Trigonal CsPbBiI6 from first principles

CsPbBiI6 was derived from CsPbBiCl6 (P312) by replacing Cl by I.

The geometry is from r2SCAN (our DFT code, 500 eV cutoff) under symmetry constraints. Single-point runs followed with the hybrid HSE06 (our DFT code). Values from PBEsol (our DFT code) follow a separate relaxation.

Computing times, on virtual CPUs of a shared AMD EPYC server
Method | k-points | One run
r2SCAN (our DFT code) | 4×4×3 | 1.9 min on 1 CPU
PBEsol (our DFT code) | 4×4×3 | 56 s on 1 CPU
r2SCAN+D3(BJ) (GPAW) | 4×4×3 | not given
TASK (VASP) | 4×4×3 | not given
HSE06 (our DFT code) | 2×2×2 | 66 s on 1 CPU
HISS (our DFT code) | 2×2×2 | 77 s on 1 CPU
One run is the wall time to compute the 9-atom cell from scratch, at fixed geometry with those k-points, plus any analysis of its bands, orbitals and charges, which differs between methods.

Spin-orbit coupling is left out of the properties listed below, though the crystal holds Bi, I and Pb. The formation energy's elemental references include the I2 molecule.

Property | Method and value
Band gap (eV) | r2SCAN gives 2.97, HSE06 gives 3.33, PBEsol gives 2.56
Formation energy (eV/atom) | r2SCAN gives −1.044, PBEsol gives −0.953
Volume per atom (Å³) | r2SCAN gives 54.42, PBEsol gives 51.97
Bulk modulus (GPa) | PBEsol gives 7
Harmonic-mean electron mass (m_e) | r2SCAN gives 0.696, PBEsol gives 0.568
Harmonic-mean hole mass (m_e) | PBEsol gives 4.75

In r2SCAN the gap is indirect; the valence edge is mainly I p. PBEsol+D3(BJ) in the program VASP disagrees on the harmonic-mean hole mass, giving 7.71 m_e. Local-orbital LDA in the program CP2K disagrees on the volume per atom, giving 47.19 Å³.

At 0 K, r2SCAN finds a vibration that is very soft or unstable.

data_CsPbBiI6
_symmetry_space_group_name_H-M 'P312'
_symmetry_Int_Tables_number 149
_cell_length_a 8.159
_cell_length_b 8.159
_cell_length_c 8.496
_cell_angle_alpha 90
_cell_angle_beta 90
_cell_angle_gamma 120
loop_
_atom_site_label
_atom_site_fract_x
_atom_site_fract_y
_atom_site_fract_z
I1 0.6356 0.0131 0.2829
Cs1 0 0 0
Pb1 0.3333 0.6667 0.5
Bi1 0.6667 0.3333 0.5